Relaxed structures from a DFT study of Ir on Zr's site in ZrO2 (P42/nmc)

They can include metastable forms and reference structures, such as a clean host or a free molecule. Learned potentials proposed many of the starting structures, and made any amorphous part.

A periodic cell (IrO40Zr19, charge +7, atomic moments summing to 3.6 μB), relaxed in r2SCAN:
60
Lattice="3.6008 7.2017 -5.2272 3.6008 7.2017 5.2272 7.2017 -3.6008 -5.2272" pbc="T T T"
O 9.863 2.801 -7.966
O 10.004 6.08 -7.918
O 7.991 4.471 -7.674
Zr 6.232 4.321 -6.563
Zr 9.758 4.439 -6.539
O 6.146 6.249 -5.619
O 13.379 9.986 -5.377
O 6.294 2.706 -5.313
O 10.143 2.752 -5.346
O 10.102 6.187 -5.288
O 8.17 0.97 -5.085
O 8.173 4.449 -5.114
O 8.135 7.988 -5.086
O 11.76 8.17 -5.049
O 6.318 6.144 -4.153
Zr 8.14 -0.806 -3.995
Zr 4.242 6.254 -4.024
Zr 8.111 9.822 -4.013
Zr 8.166 2.724 -3.888
Zr 8.438 6.191 -3.938
Zr 11.634 9.956 -3.896
Zr 4.665 2.763 -3.806
Zr 11.786 6.578 -3.755
O 2.829 2.71 -2.758
O 9.868 2.634 -2.705
O 6.414 2.75 -2.705
O 6.403 9.725 -2.68
O 9.787 9.739 -2.733
O 10.03 6.404 -2.616
O 8.106 0.791 -2.477
O 4.687 0.885 -2.47
O 4.62 4.645 -2.463
O 8.08 11.644 -2.461
O 8.091 4.662 -2.43
O 7.906 7.638 -2.379
O 11.796 8.211 -2.398
O 4.812 7.724 -2.148
Zr 2.93 0.984 -1.36
Zr 6.335 4.344 -1.269
Zr 2.821 4.58 -1.278
Ir 6.476 8.252 -1.289
Zr 6.244 11.771 -1.318
Zr 6.442 0.779 -1.239
Zr 9.98 8.117 -1.246
Zr 9.777 4.637 -1.138
O 6.022 6.571 -0.45
O 5.711 9.624 -0.28
O 6.333 2.616 -0.139
O 2.743 2.715 -0.144
O 9.854 6.428 -0.014
O 7.939 8.26 0.085
O 4.627 4.412 0.153
O 7.948 4.638 0.197
O 7.824 11.564 0.152
O 0.779 0.945 0.375
Zr 4.48 6.055 1.425
Zr 8.201 6.314 1.467
O 4.383 8.118 1.647
O 6.329 6.389 2.356
O 4.499 8.094 3.123

A periodic cell (IrO40Zr19, charge +6, atomic moments summing to 0.9 μB), relaxed in r2SCAN:
60
Lattice="3.6008 7.2017 -5.2272 3.6008 7.2017 5.2272 7.2017 -3.6008 -5.2272" pbc="T T T"
O 9.971 2.824 -8.103
O 7.989 4.415 -7.713
Zr 6.212 4.399 -6.611
Zr 9.731 4.418 -6.592
O 6.271 6.151 -5.474
O 13.45 9.965 -5.463
O 6.257 2.678 -5.421
O 10.13 2.7 -5.448
O 10.068 6.171 -5.408
O 8.168 0.927 -5.116
O 8.15 4.406 -5.12
O 11.814 8.105 -5.11
O 8.109 7.973 -5.036
Zr 4.484 6.193 -4.058
Zr 8.111 -0.876 -4.049
Zr 8.128 6.152 -4.01
Zr 8.118 9.805 -4.028
Zr 11.702 9.945 -3.971
Zr 4.533 2.647 -3.926
Zr 8.109 2.661 -3.93
Zr 11.676 6.543 -3.83
O 2.75 2.706 -2.88
O 6.348 6.551 -2.885
O 6.286 9.578 -2.876
O 9.859 9.746 -2.864
O 6.338 -1.114 -2.824
O 9.872 2.597 -2.788
O 6.326 2.679 -2.831
O 9.824 6.484 -2.788
O 8.101 0.772 -2.512
O 4.586 4.544 -2.54
O 8.092 4.516 -2.499
O 11.803 8.173 -2.46
O 8.029 11.555 -2.534
O 4.576 0.806 -2.432
O 8.049 8.171 -2.259
O 4.651 8.055 -1.817
Zr 6.304 4.331 -1.374
Zr 2.829 4.494 -1.384
Ir 6.409 8.069 -1.398
Zr 6.243 11.778 -1.357
Zr 6.383 0.748 -1.326
Zr 2.818 0.822 -1.255
Zr 10.044 8.116 -1.275
Zr 9.746 4.567 -1.243
O 6.367 2.577 -0.262
O 2.752 2.695 -0.26
O 6.087 6.538 -0.335
O 6.126 9.6 -0.323
O 9.928 6.326 -0.164
O 4.644 4.377 0.075
O 7.968 4.587 0.124
O 7.99 8.042 0.125
O 7.899 11.588 0.097
O 0.955 0.868 0.283
Zr 4.451 5.996 1.327
Zr 8.121 6.29 1.372
O 4.37 8.084 1.532
O 6.256 6.267 2.356
O 4.459 8.162 3.004

A periodic cell (IrO40Zr19, charge +5, atomic moments summing to 1.8 μB), relaxed in r2SCAN:
60
Lattice="3.6008 7.2017 -5.2272 3.6008 7.2017 5.2272 7.2017 -3.6008 -5.2272" pbc="T T T"
O 9.946 2.798 -8.138
O 8.023 4.431 -7.716
Zr 6.26 4.42 -6.62
Zr 9.766 4.431 -6.624
O 6.293 2.699 -5.463
O 10.115 2.699 -5.481
O 6.266 6.161 -5.509
O 13.459 9.982 -5.497
O 10.1 6.175 -5.438
O 8.15 0.898 -5.096
O 8.184 4.431 -5.118
O 8.122 7.971 -5.06
O 11.836 8.125 -5.107
Zr 8.132 -0.915 -3.998
Zr 8.138 2.661 -3.978
Zr 4.493 6.215 -4.045
Zr 8.153 6.177 -3.986
Zr 8.156 9.805 -4.037
Zr 11.706 9.959 -3.987
Zr 4.555 2.641 -3.943
Zr 11.698 6.544 -3.855
O 2.752 2.677 -2.914
O 6.346 2.71 -2.875
O 6.351 6.461 -2.904
O 6.36 9.705 -2.883
O 9.894 9.752 -2.902
O 6.319 -1.066 -2.85
O 9.881 2.552 -2.831
O 9.866 6.449 -2.8
O 8.101 0.769 -2.493
O 4.566 4.534 -2.529
O 8.121 4.503 -2.503
O 8.093 11.597 -2.518
O 4.594 0.845 -2.444
O 8.045 8.103 -2.365
O 11.798 8.151 -2.448
O 4.619 8.12 -2.192
Ir 6.363 8.085 -1.503
Zr 6.309 4.336 -1.414
Zr 2.811 4.486 -1.385
Zr 6.265 11.763 -1.382
Zr 6.391 0.748 -1.333
Zr 2.826 0.83 -1.284
Zr 9.764 4.573 -1.26
Zr 10.002 8.106 -1.286
O 5.961 6.652 -0.386
O 6.011 9.546 -0.371
O 6.373 2.582 -0.304
O 2.784 2.693 -0.286
O 9.938 6.307 -0.178
O 4.673 4.391 0.078
O 7.939 4.619 0.111
O 8.052 8.069 0.103
O 7.883 11.581 0.113
O 0.985 0.874 0.232
Zr 4.475 6.006 1.315
Zr 8.149 6.339 1.333
O 4.335 8.081 1.497
O 6.293 6.307 2.305
O 4.459 8.115 2.971

A periodic cell (IrO96Zr47, charge -1), relaxed in r2SCAN:
144
Lattice="0 -7.2017 10.4544 7.2017 -10.8025 0 7.2017 10.8025 0" pbc="T T T"
O 8.098 -6.303 0.242
O 4.502 -2.703 0.24
O 4.506 4.5 0.243
O 8.101 8.101 0.242
O 4.505 -6.307 0.265
O 8.095 -2.696 0.275
O 11.71 -2.694 0.275
O 0.89 0.898 0.273
O 4.513 0.901 0.273
O 8.101 0.9 0.263
O 11.704 0.903 0.263
O 8.098 4.494 0.264
Zr 8.146 -8.107 1.304
Zr 4.514 -4.493 1.283
Zr 8.091 -4.511 1.285
Zr 11.714 -4.512 1.286
Zr 0.944 -0.896 1.301
Zr 4.457 -0.9 1.299
Zr 8.079 -0.892 1.307
Zr 11.724 -0.892 1.305
Zr 4.457 2.693 1.307
Zr 8.079 2.696 1.307
Zr 11.728 2.695 1.308
Zr 8.091 6.312 1.283
O 9.902 -7.766 2.206
O 2.701 -1.233 2.203
O 6.348 -8.155 2.333
O 2.702 -4.568 2.301
O 6.302 -4.501 2.316
O 9.902 -4.434 2.307
O 9.903 -0.869 2.315
O 6.255 -0.846 2.332
O 13.549 -0.846 2.332
O 6.256 2.648 2.333
O 9.903 2.671 2.313
O 6.302 6.301 2.316
O 8.287 -9.902 2.937
O 4.52 -6.352 2.875
O 8.065 -6.222 2.877
O 0.864 -2.785 2.871
O 4.54 -2.779 2.87
O 8.085 -2.651 2.88
O 11.72 -2.645 2.882
O 4.316 0.905 2.937
O 8.073 0.9 2.882
O 11.733 0.901 2.882
O 8.086 4.445 2.877
O 4.538 4.586 2.878
Zr 9.902 -6.248 3.849
Zr 2.702 -2.753 3.843
Zr 6.414 -9.902 3.857
Zr 2.703 -6.329 3.888
Zr 6.311 -6.304 3.926
Zr 6.293 -2.698 3.926
Zr 9.901 -2.675 3.893
Zr 13.515 -2.698 3.927
Zr 6.189 0.9 3.857
Zr 9.903 0.899 3.88
Zr 6.292 4.498 3.926
Ir 2.701 0.901 4.318
O 6.368 -11.678 4.945
O 6.365 -8.126 4.948
O 9.921 -7.942 4.9
O 2.704 -4.554 4.934
O 6.303 -4.501 4.941
O 13.505 -4.501 4.94
O 9.901 -4.448 4.947
O 2.684 -1.059 4.894
O 6.237 -0.877 4.944
O 9.901 -0.892 4.937
O 6.236 2.676 4.947
O 9.906 2.691 4.93
O 4.505 -9.905 5.486
O 8.205 -9.898 5.531
O 4.533 -6.329 5.486
O 8.068 -6.258 5.504
O 11.741 -6.253 5.505
O 0.864 -2.746 5.496
O 4.536 -2.743 5.494
O 8.07 -2.674 5.491
O 11.734 -2.672 5.489
O 4.399 0.898 5.531
O 8.099 0.899 5.486
O 8.073 4.473 5.484
Zr 8.112 -11.758 6.516
Zr 4.51 -8.128 6.514
Zr 8.108 -8.049 6.525
Zr 11.694 -8.047 6.518
Zr 0.895 -4.53 6.515
Zr 4.507 -4.531 6.515
Zr 8.104 -4.468 6.525
Zr 11.702 -4.466 6.526
Zr 4.498 -0.954 6.52
Zr 8.099 -0.876 6.521
Zr 11.71 -0.875 6.523
Zr 8.09 2.674 6.515
O 9.904 -11.714 7.545
O 2.7 -8.106 7.529
O 2.701 -4.516 7.535
O 6.297 -0.907 7.55
O 9.903 -0.885 7.544
O 6.308 -11.709 7.551
O 6.308 -8.098 7.553
O 9.903 -8.091 7.55
O 6.303 -4.496 7.559
O 9.903 -4.494 7.558
O 13.502 -4.497 7.559
O 6.296 2.703 7.555
O 8.108 -13.504 8.094
O 4.509 -9.899 8.095
O 8.104 -9.899 8.12
O 0.893 -6.305 8.102
O 4.508 -6.304 8.104
O 8.106 -6.304 8.108
O 11.698 -6.304 8.107
O 4.499 -2.702 8.093
O 8.106 -2.697 8.109
O 11.701 -2.697 8.108
O 4.5 0.899 8.12
O 8.093 0.902 8.093
Zr 6.305 -13.509 9.136
Zr 2.7 -9.905 9.13
Zr 6.316 -9.897 9.139
Zr 9.903 -9.897 9.133
Zr 2.7 -6.303 9.103
Zr 6.306 -6.303 9.147
Zr 9.903 -6.301 9.148
Zr 13.498 -6.302 9.147
Zr 2.703 -2.701 9.138
Zr 6.301 -2.706 9.138
Zr 9.904 -2.708 9.144
Zr 6.289 0.906 9.139
O 2.704 -8.086 10.128
O 2.699 -4.521 10.133
O 6.285 -15.304 10.167
O 6.303 -11.704 10.163
O 9.902 -11.703 10.153
O 6.32 -8.102 10.168
O 9.904 -8.099 10.168
O 13.487 -8.102 10.168
O 6.318 -4.501 10.167
O 9.901 -4.503 10.172
O 6.301 -0.901 10.164
O 9.901 -0.9 10.151

A periodic cell (IrO96Zr47, charge +1, atomic moments summing to 1.9 μB), relaxed in r2SCAN:
144
Lattice="0 -7.2017 10.4544 7.2017 -10.8025 0 7.2017 10.8025 0" pbc="T T T"
O 8.101 -6.283 0.248
O 4.506 4.526 0.243
O 8.096 8.078 0.25
O 4.51 -6.316 0.267
O 4.507 -2.722 0.256
O 8.097 -2.689 0.287
O 11.706 -2.685 0.286
O 0.916 0.9 0.334
O 4.486 0.897 0.333
O 8.081 0.899 0.261
O 11.719 0.898 0.261
O 8.094 4.485 0.267
Zr 4.554 2.751 1.248
Zr 8.049 -8.061 1.266
Zr 4.493 -4.523 1.301
Zr 8.107 -4.485 1.299
Zr 11.7 -4.479 1.299
Zr 0.847 -0.95 1.259
Zr 4.554 -0.941 1.275
Zr 8.112 -0.889 1.316
Zr 11.698 -0.884 1.321
Zr 8.108 2.683 1.312
Zr 11.689 2.687 1.31
Zr 8.109 6.274 1.301
O 9.914 -8.249 2.291
O 6.287 -8.139 2.344
O 2.7 -4.475 2.347
O 6.301 -4.504 2.341
O 9.904 -4.532 2.34
O 9.903 -0.936 2.342
O 2.689 -0.754 2.298
O 6.304 2.656 2.347
O 9.901 2.734 2.344
O 6.302 6.3 2.337
O 6.315 -0.864 2.354
O 13.501 -0.852 2.357
O 0.91 -2.646 2.849
O 4.493 4.444 2.848
O 8.115 -6.368 2.856
O 4.502 -6.288 2.883
O 8.099 -2.718 2.886
O 11.711 -2.712 2.884
O 4.488 -2.639 2.856
O 8.144 0.903 2.879
O 11.66 0.898 2.881
O 8.097 4.512 2.881
O 4.529 0.859 3.049
O 8.076 -9.86 3.051
Ir 2.702 0.901 3.555
Zr 9.907 -6.357 3.926
Zr 2.699 -6.278 3.946
Zr 6.297 -6.295 3.896
Zr 6.306 -2.71 3.895
Zr 9.903 -2.724 3.938
Zr 13.501 -2.707 3.897
Zr 2.696 -2.646 3.926
Zr 9.901 0.903 3.937
Zr 6.305 4.505 3.897
Zr 6.213 -9.897 4.024
Zr 6.39 0.897 4.024
O 9.913 -8.355 4.82
O 2.7 -0.646 4.822
O 9.909 -4.553 4.932
O 2.696 -4.45 4.934
O 6.21 -11.767 4.964
O 6.197 -8.032 4.962
O 6.304 -4.503 4.957
O 13.503 -4.502 4.955
O 6.411 -0.969 4.962
O 9.909 -0.901 4.962
O 9.899 2.702 4.962
O 6.395 2.765 4.961
O 4.509 -9.901 5.509
O 8.179 -6.366 5.471
O 11.633 -6.363 5.471
O 4.434 -6.256 5.516
O 8.171 -2.747 5.504
O 11.647 -2.742 5.503
O 0.972 -2.639 5.469
O 4.428 -2.639 5.467
O 8.098 0.903 5.507
O 8.16 4.543 5.516
O 7.742 -9.898 5.633
O 4.864 0.897 5.634
Zr 8.06 -11.663 6.547
Zr 4.489 -8.069 6.539
Zr 11.739 -8.143 6.546
Zr 0.91 -4.457 6.529
Zr 4.488 -4.456 6.533
Zr 8.111 -4.542 6.526
Zr 11.695 -4.541 6.524
Zr 4.526 -0.864 6.547
Zr 8.112 -0.933 6.528
Zr 11.691 -0.934 6.53
Zr 8.114 2.733 6.539
Zr 8.068 -8.139 6.552
O 9.898 -11.703 7.511
O 9.902 -8.105 7.516
O 6.281 -11.713 7.595
O 2.698 -8.092 7.58
O 6.284 -8.081 7.597
O 2.696 -4.471 7.558
O 6.302 -4.506 7.553
O 9.904 -4.53 7.563
O 13.502 -4.511 7.556
O 6.318 -0.917 7.59
O 9.905 -0.917 7.581
O 6.317 2.712 7.596
O 8.088 -13.501 8.093
O 4.495 -9.9 8.103
O 0.911 -6.29 8.143
O 4.488 -6.285 8.14
O 8.094 -6.304 8.106
O 11.712 -6.305 8.104
O 4.507 -2.697 8.092
O 8.109 -2.72 8.104
O 11.696 -2.72 8.107
O 4.496 0.896 8.149
O 8.106 0.891 8.099
O 8.102 -9.902 8.151
Zr 6.295 -13.497 9.136
Zr 2.699 -9.917 9.128
Zr 6.301 -6.304 9.142
Zr 9.904 -6.296 9.126
Zr 13.503 -6.302 9.142
Zr 2.697 -2.694 9.113
Zr 6.305 -2.689 9.13
Zr 9.902 -2.711 9.144
Zr 6.319 0.89 9.145
Zr 6.279 -9.913 9.152
Zr 9.9 -9.891 9.161
Zr 2.7 -6.306 9.189
O 6.336 -15.303 10.183
O 6.3 -11.707 10.19
O 9.899 -11.694 10.167
O 2.695 -8.132 10.177
O 6.266 -8.105 10.199
O 9.898 -8.089 10.173
O 13.539 -8.107 10.197
O 2.708 -4.471 10.163
O 6.266 -4.496 10.18
O 9.904 -4.514 10.183
O 6.304 -0.902 10.185
O 9.905 -0.917 10.191

A periodic cell (IrO96Zr47, charge +3, atomic moments summing to 1.8 μB), relaxed in r2SCAN:
144
Lattice="0 -7.2017 10.4544 7.2017 -10.8025 0 7.2017 10.8025 0" pbc="T T T"
O 8.11 -6.262 0.214
O 4.492 -2.744 0.219
O 4.5 4.543 0.214
O 8.109 8.061 0.219
O 4.518 -6.331 0.264
O 8.072 -2.682 0.276
O 11.738 -2.68 0.276
O 8.073 0.897 0.262
O 11.732 0.898 0.259
O 8.082 4.472 0.264
O 0.952 0.904 0.362
O 4.457 0.903 0.362
Zr 4.453 2.783 1.25
Zr 8.156 -8.022 1.256
Zr 4.533 -4.526 1.288
Zr 8.073 -4.484 1.282
Zr 11.735 -4.482 1.283
Zr 0.949 -0.974 1.254
Zr 4.449 -0.975 1.256
Zr 8.059 -0.892 1.309
Zr 11.744 -0.891 1.309
Zr 8.065 2.681 1.313
Zr 11.743 2.681 1.314
Zr 8.071 6.278 1.289
O 9.907 -7.758 2.226
O 2.698 -1.249 2.225
O 2.702 -4.544 2.346
O 9.902 -4.463 2.342
O 9.904 -0.872 2.325
O 9.903 2.675 2.332
O 6.402 -8.259 2.37
O 6.305 -4.501 2.352
O 6.202 -0.744 2.375
O 13.603 -0.744 2.373
O 6.202 2.541 2.37
O 6.3 6.301 2.351
O 4.544 -6.389 2.878
O 8.059 -6.232 2.86
O 0.856 -2.783 2.854
O 4.547 -2.777 2.853
O 8.063 -2.609 2.878
O 11.745 -2.611 2.878
O 8.103 0.902 2.875
O 11.705 0.902 2.875
O 8.06 4.413 2.878
O 4.546 4.575 2.861
O 8.504 -9.894 3.075
O 4.095 0.883 3.076
Zr 9.903 -6.153 3.81
Zr 2.701 -2.852 3.806
Zr 6.257 -9.9 3.917
Zr 2.701 -6.382 3.888
Zr 6.321 -6.304 3.947
Zr 6.284 -2.701 3.941
Zr 13.525 -2.703 3.941
Zr 9.904 -2.622 3.883
Zr 6.351 0.899 3.916
Zr 9.904 0.9 3.883
Zr 6.282 4.498 3.946
Ir 2.7 0.902 4.321
O 9.928 -8.127 4.848
O 2.668 -0.873 4.846
O 2.7 -4.614 4.929
O 9.904 -4.39 4.935
O 6.465 -11.672 4.987
O 6.453 -8.131 4.994
O 6.302 -4.501 4.968
O 13.502 -4.504 4.97
O 6.152 -0.871 4.993
O 9.899 -0.86 4.977
O 6.134 2.667 4.988
O 9.908 2.657 4.974
O 4.605 -9.905 5.441
O 7.999 0.903 5.441
O 4.558 -6.352 5.499
O 8.201 -6.275 5.482
O 11.606 -6.271 5.484
O 0.995 -2.735 5.47
O 4.399 -2.727 5.468
O 8.047 -2.651 5.486
O 11.762 -2.648 5.485
O 8.043 4.445 5.497
O 8.375 -9.89 5.632
O 4.224 0.89 5.633
Zr 0.905 -4.54 6.529
Zr 4.495 -4.536 6.531
Zr 8.109 -4.459 6.529
Zr 11.697 -4.458 6.527
Zr 8.114 -0.883 6.545
Zr 8.057 -11.791 6.59
Zr 4.49 -8.122 6.553
Zr 8.047 -8.011 6.613
Zr 11.748 -8.016 6.603
Zr 4.556 -0.992 6.601
Zr 11.693 -0.884 6.551
Zr 8.112 2.68 6.56
O 9.904 -11.73 7.529
O 9.901 -8.086 7.537
O 2.699 -4.484 7.543
O 6.278 -11.719 7.601
O 2.701 -8.099 7.557
O 6.274 -8.091 7.614
O 6.307 -4.495 7.572
O 9.904 -4.535 7.568
O 13.498 -4.497 7.575
O 6.331 -0.919 7.606
O 9.903 -0.887 7.57
O 6.324 2.709 7.608
O 8.083 -13.485 8.08
O 4.497 -9.907 8.073
O 8.08 -9.904 8.13
O 0.905 -6.29 8.135
O 4.494 -6.285 8.136
O 8.08 -6.325 8.113
O 11.722 -6.328 8.11
O 4.522 -2.686 8.082
O 8.125 -2.714 8.095
O 11.684 -2.711 8.096
O 4.522 0.893 8.129
O 8.105 0.898 8.073
Zr 6.281 -13.514 9.141
Zr 2.7 -9.948 9.133
Zr 9.902 -9.88 9.126
Zr 9.902 -6.306 9.146
Zr 2.7 -2.659 9.11
Zr 6.328 -2.71 9.144
Zr 6.294 -9.907 9.159
Zr 2.7 -6.294 9.162
Zr 6.286 -6.301 9.182
Zr 13.512 -6.298 9.177
Zr 9.904 -2.737 9.165
Zr 6.308 0.899 9.159
O 2.702 -8.121 10.137
O 2.704 -4.473 10.134
O 6.328 -15.297 10.2
O 6.293 -11.712 10.201
O 9.906 -11.668 10.161
O 6.27 -8.111 10.209
O 9.903 -8.099 10.178
O 13.538 -8.107 10.206
O 6.277 -4.494 10.199
O 9.901 -4.524 10.2
O 6.312 -0.907 10.202
O 9.9 -0.937 10.184

A periodic cell (IrO96Zr47, charge -3), relaxed in r2SCAN:
144
Lattice="0 -7.2017 10.4544 7.2017 -10.8025 0 7.2017 10.8025 0" pbc="T T T"
O 0.922 0.892 0.198
O 4.486 0.881 0.176
O 8.099 8.054 0.242
O 4.541 -6.288 0.278
O 8.081 -6.336 0.268
O 4.533 -2.679 0.263
O 8.127 -2.682 0.281
O 11.66 -2.724 0.286
O 8.133 0.921 0.27
O 11.705 0.899 0.28
O 4.491 4.479 0.301
O 8.111 4.507 0.268
Zr 8.028 -8.145 1.307
Zr 4.477 -4.465 1.3
Zr 8.088 -4.509 1.308
Zr 11.677 -4.526 1.333
Zr 0.885 -0.922 1.279
Zr 4.462 -0.852 1.343
Zr 8.093 -0.885 1.317
Zr 11.667 -0.913 1.309
Zr 4.511 2.613 1.326
Zr 8.1 2.719 1.321
Zr 11.672 2.709 1.299
Zr 8.088 6.298 1.336
O 13.451 -1.175 2.227
O 9.852 -8.088 2.32
O 2.698 -4.558 2.304
O 6.266 -4.453 2.311
O 2.678 -1.088 2.26
O 6.301 -1.012 2.318
O 9.895 2.658 2.324
O 6.308 2.793 2.315
O 6.279 6.255 2.328
O 6.256 -8.05 2.361
O 9.885 -4.538 2.355
O 9.884 -0.903 2.357
O 7.856 -10.146 2.715
O 4.614 0.899 2.701
O 8.033 -6.175 2.829
O 4.482 -6.289 2.891
O 0.898 -2.783 2.906
O 11.652 -2.786 2.912
O 4.48 -2.729 2.922
O 8.122 -2.749 2.899
O 8.064 0.891 2.88
O 11.711 0.869 2.87
O 4.465 4.482 2.937
O 8.118 4.512 2.889
Ir 8.991 -9.024 3.925
Zr 6.277 -6.27 3.901
Zr 9.806 -6.315 3.875
Zr 2.695 -6.187 3.942
Zr 6.292 -2.685 3.902
Zr 13.489 -2.653 3.904
Zr 2.68 -2.513 3.938
Zr 6.21 0.914 3.895
Zr 9.873 0.911 3.928
Zr 6.28 4.523 3.926
Zr 6.253 -9.791 3.968
Zr 9.894 -2.738 3.951
O 6.182 -11.65 4.883
O 6.315 -4.493 4.941
O 13.561 -4.463 4.939
O 6.45 -0.887 4.911
O 9.938 -0.92 4.931
O 6.481 2.708 4.899
O 9.92 2.755 4.908
O 6.121 -8.013 4.998
O 9.943 -4.559 4.991
O 2.689 -4.365 4.952
O 10.146 -7.921 5.137
O 2.722 -0.95 5.171
O 4.439 -9.865 5.513
O 8.018 -9.862 5.524
O 8.061 -6.279 5.475
O 4.412 -6.207 5.504
O 8.164 -2.721 5.522
O 11.708 -2.712 5.518
O 0.797 -2.621 5.509
O 4.646 -2.646 5.517
O 8.258 0.909 5.527
O 8.176 4.567 5.493
O 11.977 -6.284 5.592
O 4.784 0.924 5.579
Zr 4.497 -8.036 6.514
Zr 8.15 -8.043 6.534
Zr 8.127 -4.493 6.545
Zr 11.745 -4.501 6.535
Zr 0.913 -4.44 6.498
Zr 4.509 -4.428 6.528
Zr 8.113 -0.883 6.517
Zr 11.733 -0.882 6.499
Zr 4.48 -0.833 6.512
Zr 8.12 2.738 6.475
Zr 8.219 -11.681 6.572
Zr 11.721 -8.105 6.576
O 6.321 -11.7 7.525
O 2.695 -8.089 7.553
O 6.327 -8.083 7.556
O 9.908 -8.126 7.646
O 2.711 -4.482 7.563
O 6.314 -4.503 7.559
O 9.931 -4.502 7.575
O 13.537 -4.456 7.587
O 6.316 -0.917 7.566
O 9.925 -0.924 7.553
O 6.368 2.715 7.561
O 9.957 -11.647 7.688
O 8.15 -13.458 8.111
O 4.518 -9.887 8.104
O 8.115 -9.918 8.124
O 0.911 -6.264 8.071
O 4.512 -6.306 8.076
O 8.127 -6.289 8.1
O 11.718 -6.308 8.141
O 4.505 -2.722 8.138
O 8.114 -2.723 8.127
O 11.728 -2.698 8.129
O 4.522 0.94 8.146
O 8.12 0.862 8.105
Zr 6.33 -13.494 9.142
Zr 2.718 -9.901 9.128
Zr 6.311 -9.88 9.139
Zr 2.696 -6.298 9.117
Zr 6.298 -6.305 9.12
Zr 13.544 -6.314 9.125
Zr 9.928 -2.684 9.13
Zr 6.337 0.879 9.138
Zr 9.911 -9.902 9.191
Zr 9.921 -6.296 9.17
Zr 2.727 -2.716 9.197
Zr 6.308 -2.698 9.152
O 6.345 -11.688 10.15
O 2.682 -8.106 10.143
O 13.51 -8.107 10.14
O 6.303 -15.318 10.187
O 9.869 -11.724 10.233
O 6.351 -8.077 10.163
O 9.912 -8.084 10.214
O 2.714 -4.516 10.186
O 6.299 -4.516 10.174
O 9.936 -4.481 10.177
O 6.277 -0.911 10.178
O 9.951 -0.893 10.161

A periodic cell (IrO96Zr47, charge -2, atomic moments summing to 1 μB), relaxed in r2SCAN:
144
Lattice="0 -7.2017 10.4544 7.2017 -10.8025 0 7.2017 10.8025 0" pbc="T T T"
O 4.448 0.892 0.179
O 8.086 8.023 0.238
O 4.552 -6.292 0.284
O 8.077 -6.276 0.257
O 4.523 -2.673 0.267
O 8.124 -2.673 0.292
O 11.673 -2.717 0.277
O 0.894 0.901 0.304
O 8.128 0.926 0.274
O 11.733 0.899 0.279
O 4.47 4.469 0.293
O 8.11 4.5 0.271
Zr 8.044 -8.051 1.25
Zr 4.495 -4.46 1.296
Zr 8.105 -4.468 1.331
Zr 11.679 -4.523 1.309
Zr 0.889 -0.955 1.275
Zr 8.082 -0.869 1.316
Zr 11.672 -0.915 1.306
Zr 4.474 -0.845 1.341
Zr 4.499 2.616 1.349
Zr 8.096 2.715 1.325
Zr 11.689 2.714 1.306
Zr 8.092 6.281 1.349
O 2.701 -1.151 2.248
O 13.442 -1.21 2.224
O 9.832 -8.244 2.331
O 2.713 -4.611 2.308
O 6.291 -4.528 2.329
O 6.305 -1.056 2.329
O 9.898 2.647 2.325
O 6.306 2.785 2.331
O 6.27 6.218 2.333
O 6.304 -8.145 2.359
O 9.897 -4.562 2.362
O 9.878 -0.926 2.357
O 4.642 0.873 2.699
O 7.892 -10.348 2.878
O 4.513 -6.361 2.9
O 8.097 -6.265 2.854
O 0.894 -2.825 2.908
O 4.499 -2.798 2.931
O 8.124 -2.782 2.906
O 11.647 -2.796 2.914
O 8.057 0.886 2.881
O 11.701 0.85 2.879
O 4.445 4.43 2.907
O 8.112 4.492 2.909
Ir 9.02 -9.183 3.919
Zr 6.31 -6.266 3.904
Zr 2.71 -6.198 3.938
Zr 9.877 -6.221 3.947
Zr 6.3 -2.685 3.925
Zr 9.896 -2.666 3.945
Zr 13.481 -2.654 3.912
Zr 2.686 -2.549 3.926
Zr 6.208 0.923 3.917
Zr 9.862 0.941 3.921
Zr 6.274 4.529 3.914
Zr 6.223 -9.796 3.989
O 6.217 -11.654 4.91
O 13.508 -4.481 4.949
O 6.443 -0.881 4.919
O 9.926 -0.875 4.948
O 6.38 2.737 4.936
O 9.934 2.754 4.922
O 6.191 -8.01 5.018
O 10.112 -8.002 5.035
O 6.364 -4.512 4.957
O 9.922 -4.484 4.988
O 2.698 -4.387 4.962
O 2.721 -1.004 5.177
O 4.476 -9.852 5.514
O 8.135 -6.282 5.497
O 11.797 -6.256 5.528
O 4.438 -6.212 5.498
O 0.781 -2.652 5.507
O 4.676 -2.663 5.524
O 8.149 -2.688 5.533
O 11.7 -2.68 5.522
O 8.21 0.943 5.514
O 8.152 4.558 5.508
O 8.074 -9.859 5.571
O 4.758 0.906 5.575
Zr 11.725 -8.101 6.528
Zr 4.483 -8.026 6.52
Zr 0.9 -4.454 6.521
Zr 8.108 -4.466 6.548
Zr 11.732 -4.476 6.543
Zr 4.495 -4.438 6.539
Zr 8.09 -0.855 6.523
Zr 11.721 -0.864 6.524
Zr 4.462 -0.847 6.521
Zr 8.103 2.743 6.507
Zr 8.192 -11.712 6.569
Zr 8.108 -8.026 6.588
O 6.313 -11.681 7.551
O 2.686 -8.065 7.555
O 6.296 -8.06 7.584
O 9.912 -8.077 7.601
O 2.701 -4.47 7.573
O 6.302 -4.495 7.576
O 9.915 -4.49 7.577
O 13.52 -4.434 7.576
O 6.306 -0.9 7.578
O 9.903 -0.895 7.562
O 6.336 2.746 7.559
O 9.93 -11.633 7.687
O 8.136 -13.445 8.11
O 4.499 -9.876 8.11
O 8.101 -9.861 8.144
O 4.492 -6.285 8.083
O 8.11 -6.291 8.118
O 11.72 -6.271 8.129
O 0.893 -6.246 8.12
O 4.491 -2.703 8.131
O 8.1 -2.717 8.134
O 11.707 -2.673 8.127
O 8.1 0.899 8.098
O 4.505 0.957 8.136
Zr 6.308 -13.467 9.137
Zr 2.698 -9.91 9.136
Zr 2.69 -6.293 9.141
Zr 6.283 -6.293 9.131
Zr 9.909 -2.686 9.143
Zr 6.312 0.872 9.142
Zr 6.289 -9.87 9.152
Zr 9.906 -9.892 9.18
Zr 9.925 -6.287 9.159
Zr 13.515 -6.309 9.155
Zr 2.72 -2.69 9.192
Zr 6.291 -2.704 9.156
O 2.644 -8.106 10.142
O 13.526 -8.115 10.141
O 6.325 -15.288 10.177
O 6.319 -11.666 10.168
O 9.887 -11.699 10.235
O 6.33 -8.063 10.188
O 9.919 -8.074 10.198
O 2.659 -4.492 10.195
O 6.288 -4.513 10.195
O 9.95 -4.481 10.184
O 6.253 -0.92 10.187
O 9.953 -0.896 10.17
